Relaxed structures: PbBiO3

In PbBiO3, every Bi atom was replaced by Mo or Sb. Each began in the structure of PbBiO3, and the atoms and the lattice relaxed within its symmetry.

PbMoO3 (Pm-3m), held on the lattice of PbBiO3, relaxed in PBEsol (VASP):
{"group": "Pm-3m", "cell": {"a": 4.314}, "sites": [["Mo", "1a", 0, 0, 0], ["O", "3d", 0, 0, 0.5], ["Pb", "1b", 0.5, 0.5, 0.5]]}
